Relaxed structures: Bi2Te3

Biaxial strain was applied to Bi2Te3 in the (0001) plane. Positive strain is tensile. The atoms and the rest of the lattice relaxed, so that the only stress is the imposed one.

Bi2Te3 (R-3m), -0.75% biaxial strain in the (0001) plane, relaxed in PBE+D3(BJ) (Quantum ESPRESSO):
{"group": "R-3m", "cell": {"a": 4.351, "c": 30.37}, "sites": [["Bi", "6c", 0, 0, 0.4003], ["Te", "3a", 0, 0, 0], ["Te", "6c", 0, 0, 0.2087]]}

Bi2Te3 (R-3m), -1.5% biaxial strain in the (0001) plane, relaxed in PBE+D3(BJ) (Quantum ESPRESSO):
{"group": "R-3m", "cell": {"a": 4.318, "c": 30.614}, "sites": [["Bi", "6c", 0, 0, 0.4002], ["Te", "3a", 0, 0, 0], ["Te", "6c", 0, 0, 0.2087]]}

Bi2Te3 (R-3m), -2.25% biaxial strain in the (0001) plane, relaxed in PBE+D3(BJ) (Quantum ESPRESSO):
{"group": "R-3m", "cell": {"a": 4.285, "c": 30.891}, "sites": [["Bi", "6c", 0, 0, 0.4001], ["Te", "3a", 0, 0, 0], ["Te", "6c", 0, 0, 0.2089]]}

Bi2Te3 (R-3m), -2.25% biaxial strain in the (0001) plane, other dimensions held, relaxed in PBE+D3(BJ) (Quantum ESPRESSO):
{"group": "R-3m", "cell": {"a": 4.285, "c": 30.116}, "sites": [["Bi", "6c", 0, 0, 0.4007], ["Te", "3a", 0, 0, 0], ["Te", "6c", 0, 0, 0.2073]]}
